Relaxed structures: La2PdCuZn4

In La2PdCuZn4, every Pd atom was replaced by Li, Ru or Pt. Each began in the structure of La2PdCuZn4, and the atoms and the lattice relaxed within its symmetry.

La2PdCuZn4 (Amm2), relaxed in PBEsol (our DFT code):
{"group": "Amm2", "cell": {"a": 7.106, "b": 4.331, "c": 9.779}, "sites": [["Cu", "2b", 0.5, 0, 0.8536], ["La", "2a", 0, 0, 0.9978], ["La", "2b", 0.5, 0, 0.1426], ["Pd", "2a", 0, 0, 0.2812], ["Zn", "4c", 0.195, 0, 0.7114], ["Zn", "4c", 0.3149, 0, 0.4282]]}

La2PdCuZn4 (Amm2), relaxed in vdW-DF2 (VASP):
{"group": "Amm2", "cell": {"a": 7.565, "b": 4.527, "c": 10.32}, "sites": [["Cu", "2b", 0.5, 0, 0.8537], ["La", "2a", 0, 0, 0.9922], ["La", "2b", 0.5, 0, 0.1475], ["Pd", "2a", 0, 0, 0.2814], ["Zn", "4c", 0.1953, 0, 0.706], ["Zn", "4c", 0.3136, 0, 0.4338]]}

La2PdCuZn4 (Amm2), relaxed in r2SCAN+SOC (our DFT code):
{"group": "Amm2", "cell": {"a": 7.251, "b": 4.343, "c": 9.89}, "sites": [["Cu", "2b", 0.5, 0, 0.8518], ["La", "2a", 0, 0, 0.0004], ["La", "2b", 0.5, 0, 0.1397], ["Pd", "2a", 0, 0, 0.2824], ["Zn", "4c", 0.1957, 0, 0.7161], ["Zn", "4c", 0.3153, 0, 0.424]]}

La2PdCuZn4 (Amm2), relaxed in HSE06 (our DFT code):
{"group": "Amm2", "cell": {"a": 7.376, "b": 4.385, "c": 9.876}, "sites": [["Cu", "2b", 0.5, 0, 0.8503], ["La", "2a", 0, 0, 0.0012], ["La", "2b", 0.5, 0, 0.1395], ["Pd", "2a", 0, 0, 0.2836], ["Zn", "4c", 0.1945, 0, 0.7155], ["Zn", "4c", 0.313, 0, 0.4245]]}

La2LiCuZn4 (Amm2), relaxed in PBEsol (our DFT code):
{"group": "Amm2", "cell": {"a": 6.92, "b": 4.494, "c": 9.669}, "sites": [["Cu", "2b", 0.5, 0, 0.8541], ["La", "2a", 0, 0, 0.9928], ["La", "2b", 0.5, 0, 0.1457], ["Li", "2a", 0, 0, 0.2857], ["Zn", "4c", 0.1899, 0, 0.7042], ["Zn", "4c", 0.3149, 0, 0.434]]}

La2LiCuZn4 (Amm2), relaxed in vdW-DF2 (VASP):
{"group": "Amm2", "cell": {"a": 7.143, "b": 4.754, "c": 10.471}, "sites": [["Cu", "2b", 0.5, 0, 0.8629], ["La", "2a", 0, 0, 0.9781], ["La", "2b", 0.5, 0, 0.1609], ["Li", "2a", 0, 0, 0.2765], ["Zn", "4c", 0.1863, 0, 0.6961], ["Zn", "4c", 0.311, 0, 0.4419]]}

La2LiCuZn4 (Amm2), relaxed in HSE06 (our DFT code):
{"group": "Amm2", "cell": {"a": 7.183, "b": 4.586, "c": 9.736}, "sites": [["Cu", "2b", 0.5, 0, 0.8508], ["La", "2a", 0, 0, 0.9949], ["La", "2b", 0.5, 0, 0.1439], ["Li", "2a", 0, 0, 0.2886], ["Zn", "4c", 0.1901, 0, 0.7054], ["Zn", "4c", 0.3148, 0, 0.4327]]}

La2RuCuZn4 (Amm2), relaxed in PBEsol (our DFT code):
{"group": "Amm2", "cell": {"a": 7.332, "b": 4.188, "c": 9.723}, "sites": [["Cu", "2b", 0.5, 0, 0.8508], ["La", "2a", 0, 0, 0.0133], ["La", "2b", 0.5, 0, 0.1361], ["Ru", "2a", 0, 0, 0.2731], ["Zn", "4c", 0.2011, 0, 0.7224], ["Zn", "4c", 0.3068, 0, 0.4183]]}

La2RuCuZn4 (Amm2), relaxed in vdW-DF2 (VASP):
{"group": "Amm2", "cell": {"a": 7.886, "b": 4.284, "c": 10.323}, "sites": [["Cu", "2b", 0.5, 0, 0.8492], ["La", "2a", 0, 0, 0.0063], ["La", "2b", 0.5, 0, 0.1377], ["Ru", "2a", 0, 0, 0.2805], ["Zn", "4c", 0.199, 0, 0.7189], ["Zn", "4c", 0.301, 0, 0.4215]]}

La2RuCuZn4 (Amm2), relaxed in HSE06 (our DFT code):
{"group": "Amm2", "cell": {"a": 7.565, "b": 4.232, "c": 9.869}, "sites": [["Cu", "2b", 0.5, 0, 0.8487], ["La", "2a", 0, 0, 0.02], ["La", "2b", 0.5, 0, 0.1339], ["Ru", "2a", 0, 0, 0.2695], ["Zn", "4c", 0.1999, 0, 0.7268], ["Zn", "4c", 0.3025, 0, 0.4144]]}

La2PtCuZn4 (Amm2), relaxed in PBEsol (our DFT code):
{"group": "Amm2", "cell": {"a": 7.1, "b": 4.331, "c": 9.809}, "sites": [["Cu", "2b", 0.5, 0, 0.8545], ["La", "2a", 0, 0, 0.9954], ["La", "2b", 0.5, 0, 0.1436], ["Pt", "2a", 0, 0, 0.2809], ["Zn", "4c", 0.1962, 0, 0.7107], ["Zn", "4c", 0.3154, 0, 0.4294]]}

La2PtCuZn4 (Amm2), relaxed in vdW-DF2 (VASP):
{"group": "Amm2", "cell": {"a": 7.576, "b": 4.519, "c": 10.327}, "sites": [["Cu", "2b", 0.5, 0, 0.8537], ["La", "2a", 0, 0, 0.9901], ["La", "2b", 0.5, 0, 0.1478], ["Pt", "2a", 0, 0, 0.2815], ["Zn", "4c", 0.1973, 0, 0.7056], ["Zn", "4c", 0.3148, 0, 0.435]]}

La2PtCuZn4 (Amm2), relaxed in r2SCAN+SOC (our DFT code):
{"group": "Amm2", "cell": {"a": 7.228, "b": 4.337, "c": 9.946}, "sites": [["Cu", "2b", 0.5, 0, 0.8525], ["La", "2a", 0, 0, 0.9982], ["La", "2b", 0.5, 0, 0.1403], ["Pt", "2a", 0, 0, 0.2824], ["Zn", "4c", 0.1963, 0, 0.716], ["Zn", "4c", 0.3152, 0, 0.4246]]}

La2PtCuZn4 (Amm2), relaxed in HSE06 (our DFT code):
{"group": "Amm2", "cell": {"a": 7.37, "b": 4.373, "c": 9.904}, "sites": [["Cu", "2b", 0.5, 0, 0.8506], ["La", "2a", 0, 0, 0.9993], ["La", "2b", 0.5, 0, 0.1395], ["Pt", "2a", 0, 0, 0.2841], ["Zn", "4c", 0.195, 0, 0.7157], ["Zn", "4c", 0.3129, 0, 0.4248]]}
